Relaxed structures: YPSe4

In a sheet of YPSe4, one P atom in 6 was replaced by Si or Sb. All runs used one cell of 36 atoms, in which the atoms and the in-plane lattice relaxed.

A sheet of YPSe4, relaxed in r2SCAN:
36
Lattice="12.5039 7.003 0 -7.5486 6.786 0 0 0 18.538" pbc="T T F"
Se -4.041 8.717 6.518
Se 2.643 8.789 6.518
Se 9.327 8.861 6.518
Se -7.039 6.757 7.341
Se -0.355 6.829 7.341
Se 6.33 6.901 7.341
Se 0.295 3.381 7.552
Se -0.569 10.24 7.552
Se 6.115 10.312 7.552
P 1.775 1.741 7.796
P 0.91 8.599 7.796
P 7.594 8.671 7.796
Se -3.26 5.313 8.613
Se 3.424 5.386 8.613
Se 2.56 12.244 8.613
Y -1.569 1.431 8.827
Y -2.434 8.29 8.827
Y 4.25 8.362 8.827
Y 0.705 5.427 9.711
Y 7.389 5.499 9.711
Y 6.525 12.358 9.711
Se 2.396 1.545 9.925
Se 1.531 8.403 9.925
Se 8.215 8.476 9.925
P -2.639 5.118 10.742
P 4.045 5.19 10.742
P 3.18 12.048 10.742
Se -1.159 3.477 10.986
Se 5.525 3.549 10.986
Se 4.66 10.408 10.986
Se -1.374 6.888 11.197
Se 5.31 6.96 11.197
Se 11.994 7.033 11.197
Se -4.372 4.928 12.02
Se 2.312 5 12.02
Se 8.996 5.072 12.02

A sheet of YPSe4, relaxed in PBEsol:
36
Lattice="12.2798 6.8431 0 -7.4214 6.6454 0 0 0 18.538" pbc="T T F"
Se -3.938 8.526 6.512
Se 2.629 8.591 6.512
Se 9.196 8.657 6.512
Se -6.97 6.586 7.344
Se -0.403 6.652 7.344
Se 6.164 6.718 7.344
Se 0.264 3.354 7.516
Se -0.59 10.066 7.516
Se 5.977 10.131 7.516
P 1.739 1.703 7.778
P 0.884 8.414 7.778
P 7.451 8.48 7.778
Se -3.183 5.183 8.615
Se 3.384 5.249 8.615
Se 2.53 11.961 8.615
Y -1.538 1.423 8.846
Y -2.393 8.134 8.846
Y 4.174 8.2 8.846
Y 0.684 5.288 9.692
Y 7.251 5.354 9.692
Y 6.397 12.065 9.692
Se 2.329 1.528 9.923
Se 1.474 8.239 9.923
Se 8.041 8.305 9.923
P -2.593 5.009 10.76
P 3.974 5.075 10.76
P 3.12 11.786 10.76
Se -1.118 3.357 11.022
Se 5.449 3.423 11.022
Se 4.594 10.134 11.022
Se -1.306 6.771 11.194
Se 5.261 6.837 11.194
Se 11.828 6.903 11.194
Se -4.338 4.831 12.026
Se 2.229 4.897 12.026
Se 8.796 4.963 12.026

A sheet of YPSe4, relaxed in HSE06:
36
Lattice="12.5143 6.95 0 -7.5959 6.8078 0 0 0 18.538" pbc="T T F"
Se -4.087 8.721 6.525
Se 2.617 8.768 6.525
Se 9.32 8.816 6.525
Se -7.088 6.773 7.35
Se -0.384 6.82 7.35
Se 6.319 6.868 7.35
Se 0.301 3.361 7.567
Se -0.591 10.216 7.567
Se 6.112 10.263 7.567
P 1.777 1.724 7.803
P 0.885 8.58 7.803
P 7.588 8.627 7.803
Se -3.298 5.333 8.616
Se 3.406 5.381 8.616
Se 2.513 12.236 8.616
Y -1.581 1.426 8.822
Y -2.473 8.281 8.822
Y 4.23 8.329 8.822
Y 0.688 5.429 9.716
Y 7.392 5.476 9.716
Y 6.499 12.332 9.716
Se 2.405 1.522 9.922
Se 1.513 8.377 9.922
Se 8.216 8.425 9.922
P -2.67 5.131 10.735
P 4.033 5.178 10.735
P 3.141 12.034 10.735
Se -1.194 3.495 10.971
Se 5.51 3.542 10.971
Se 4.617 10.397 10.971
Se -1.401 6.89 11.188
Se 5.303 6.938 11.188
Se 12.006 6.985 11.188
Se -4.402 4.942 12.013
Se 2.302 4.99 12.013
Se 9.005 5.037 12.013

Si substituting for P in a sheet of YPSe4, 1 in 6, relaxed in r2SCAN:
36
Lattice="12.5308 6.9925 0 -7.5435 6.7368 0 0 0 18.538" pbc="T T F"
Se -4.013 8.659 6.535
Se 2.662 8.791 6.524
Se 9.359 8.844 6.5
Se -7.006 6.697 7.334
Se -0.341 6.81 7.341
Se 6.388 6.865 7.332
Se 0.301 3.366 7.547
Se -0.547 10.216 7.547
Se 6.122 10.256 7.553
P 1.79 1.737 7.8
P 0.928 8.575 7.795
P 7.633 8.645 7.791
Se 3.411 5.384 8.533
Se -3.257 5.28 8.612
Se 2.568 12.199 8.615
Y -1.564 1.415 8.814
Y 4.266 8.245 8.848
Y -2.402 8.272 8.871
Y 0.766 5.404 9.698
Y 7.37 5.486 9.739
Y 6.554 12.283 9.703
Se 2.4 1.556 9.936
Se 1.543 8.381 9.928
Se 8.267 8.49 9.916
P -2.637 5.065 10.737
Si 4.038 5.168 10.72
P 3.197 11.995 10.738
Se -1.159 3.424 10.991
Se 5.575 3.501 10.976
Se 4.665 10.343 10.988
Se -1.376 6.823 11.221
Se 5.343 6.973 11.22
Se 12.028 7.017 11.193
Se -4.373 4.882 12.018
Se 2.249 4.998 12.044
Se 9.019 5.083 12.031

Si substituting for P in a sheet of YPSe4, 1 in 6, relaxed in PBEsol:
36
Lattice="12.3073 6.8002 0 -7.3686 6.4791 0 0 0 18.538" pbc="T T F"
Se -3.84 8.304 6.508
Se 2.701 8.474 6.502
Se 9.264 8.559 6.458
Se -6.894 6.41 7.31
Se -0.365 6.538 7.349
Se 6.238 6.617 7.3
Se 0.291 3.33 7.486
Se -0.531 9.927 7.481
Se 5.993 9.984 7.463
P 7.526 8.386 7.729
P 1.774 1.685 7.755
P 0.958 8.283 7.757
Se -3.138 5.059 8.616
Se 3.429 5.135 8.585
Se 2.584 11.764 8.619
Y -1.51 1.411 8.82
Y -2.309 8.047 8.895
Y 4.23 7.997 8.863
Y 0.775 5.195 9.707
Y 7.218 5.303 9.706
Y 6.46 11.849 9.662
Se 2.327 1.533 9.913
Se 1.525 8.124 9.912
Se 8.103 8.28 9.875
P -2.585 4.88 10.767
Si 3.947 4.998 10.818
P 3.16 11.589 10.762
Se 4.646 9.933 11.045
Se -1.085 3.251 11.059
Se 5.544 3.37 11.11
Se -1.305 6.635 11.24
Se 11.856 6.853 11.194
Se 5.308 6.794 11.259
Se -4.335 4.713 12.026
Se 8.795 4.955 12.035
Se 2.144 4.86 12.098

Si substituting for P in a sheet of YPSe4, 1 in 6, relaxed in HSE06:
36
Lattice="12.5424 6.9285 0 -7.5999 6.7636 0 0 0 18.538" pbc="T T F"
Se -4.069 8.66 6.539
Se 2.632 8.774 6.531
Se 9.347 8.796 6.515
Se -0.375 6.804 7.342
Se 6.375 6.825 7.347
Se -7.066 6.712 7.35
Se 0.306 3.338 7.556
Se -0.572 10.194 7.57
Se 6.121 10.203 7.581
P 1.794 1.715 7.806
P 0.901 8.557 7.802
P 7.626 8.594 7.808
Se 3.386 5.373 8.521
Se -3.303 5.306 8.618
Se 2.509 12.185 8.623
Y -1.577 1.408 8.809
Y 4.242 8.211 8.841
Y -2.449 8.264 8.86
Y 0.744 5.408 9.684
Y 6.522 12.259 9.72
Y 7.374 5.463 9.752
Se 2.411 1.533 9.931
Se 1.522 8.349 9.924
Se 8.267 8.424 9.922
P -2.67 5.08 10.729
Si 4.024 5.147 10.697
P 3.15 11.976 10.735
Se -1.194 3.444 10.972
Se 5.557 3.482 10.951
Se 4.617 10.333 10.974
Se -1.402 6.826 11.208
Se 5.321 6.95 11.211
Se 12.034 6.966 11.189
Se -4.4 4.894 12.015
Se 2.232 4.974 12.021
Se 9.03 5.031 12.028

Sb substituting for P in a sheet of YPSe4, 1 in 6, relaxed in r2SCAN:
36
Lattice="12.5908 6.9442 0 -7.6863 6.8812 0 0 0 18.538" pbc="T T F"
Se 3.566 1.974 6.544
Se 9.324 8.824 6.48
Se 2.603 8.845 6.558
Se -7.11 6.854 7.312
Se -0.415 6.877 7.349
Se 6.322 6.872 7.374
Se 0.312 3.37 7.557
Se -0.609 10.288 7.57
Se 6.119 10.27 7.586
P 1.822 1.751 7.803
P 0.862 8.641 7.826
P 7.616 8.632 7.797
Se 3.293 5.461 8.526
Se -3.382 5.391 8.558
Se 2.502 12.295 8.583
Y 11.008 8.36 8.738
Y -2.495 8.333 8.831
Y 4.222 8.355 8.852
Y 0.609 5.458 9.717
Y 7.485 5.492 9.714
Y 6.497 12.387 9.688
Se 2.461 1.541 9.928
Se 8.32 8.435 9.895
Se 1.472 8.432 9.959
P -2.758 5.121 10.677
P 3.142 12.132 10.711
Se -1.281 3.477 10.894
Sb 3.998 5.166 10.912
Se 5.768 3.413 11.03
Se 4.592 10.47 10.967
Se 12.116 7.014 11.13
Se -1.507 6.88 11.192
Se 5.516 7.122 11.242
Se -4.488 4.901 11.958
Se 9.109 5.096 12.011
Se 1.945 4.989 12.215

Sb substituting for P in a sheet of YPSe4, 1 in 6, relaxed in PBEsol:
36
Lattice="12.3678 6.7609 0 -7.5679 6.7316 0 0 0 18.538" pbc="T T F"
Se 2.577 8.609 6.536
Se 9.182 8.59 6.477
Se 3.548 1.945 6.553
Se -7.029 6.673 7.317
Se -0.479 6.673 7.354
Se 6.132 6.67 7.377
Se 0.283 3.34 7.53
Se -0.638 10.094 7.506
Se 5.97 10.063 7.553
P 1.794 1.717 7.799
P 0.821 8.432 7.79
P 7.46 8.411 7.781
Se 3.233 5.332 8.536
Se -3.315 5.246 8.564
Se 2.489 11.96 8.586
Y -1.545 1.392 8.749
Y -2.454 8.163 8.855
Y 4.122 8.186 8.87
Y 0.579 5.312 9.713
Y 7.364 5.317 9.671
Y 6.362 12.055 9.679
Se 2.405 1.517 9.936
Se 8.156 8.233 9.891
Se 1.387 8.274 9.945
P -2.721 4.99 10.697
P 3.08 11.839 10.739
Se -1.252 3.332 10.936
Sb 3.926 5.067 10.94
Se 5.708 3.299 11.047
Se 4.509 10.154 11.028
Se 11.963 6.862 11.127
Se -1.461 6.747 11.203
Se 5.516 6.996 11.197
Se -4.462 4.773 11.968
Se 8.906 4.989 12.013
Se 1.851 4.881 12.221

Sb substituting for P in a sheet of YPSe4, 1 in 6, relaxed in HSE06:
36
Lattice="12.5977 6.9006 0 -7.7261 6.9023 0 0 0 18.538" pbc="T T F"
Se 9.316 8.784 6.489
Se 3.566 1.955 6.55
Se 2.582 8.836 6.566
Se -7.152 6.87 7.32
Se 6.315 6.844 7.385
Se -0.436 6.874 7.354
Se 0.318 3.35 7.571
Se 6.119 10.228 7.602
Se -0.628 10.268 7.59
P 1.824 1.736 7.81
P 0.843 8.627 7.835
P 7.61 8.595 7.808
Se 3.276 5.457 8.522
Se -3.413 5.413 8.561
Se 2.456 12.294 8.587
Y 11.004 8.313 8.736
Y -2.528 8.328 8.827
Y 4.206 8.328 8.846
Y -6.123 5.471 9.692
Y 0.595 5.463 9.718
Y 7.483 5.474 9.724
Se 2.468 1.521 9.924
Se 8.32 8.393 9.896
Se 1.46 8.407 9.957
P -2.782 5.138 10.669
P 3.106 12.122 10.703
Se -1.307 3.499 10.877
Sb 3.984 5.158 10.897
Se 4.558 10.468 10.948
Se 5.744 3.407 11.02
Se 12.12 6.974 11.123
Se -1.525 6.885 11.183
Se 5.498 7.104 11.235
Se -4.511 4.92 11.951
Se 9.115 5.061 12.005
Se 1.937 4.983 12.204
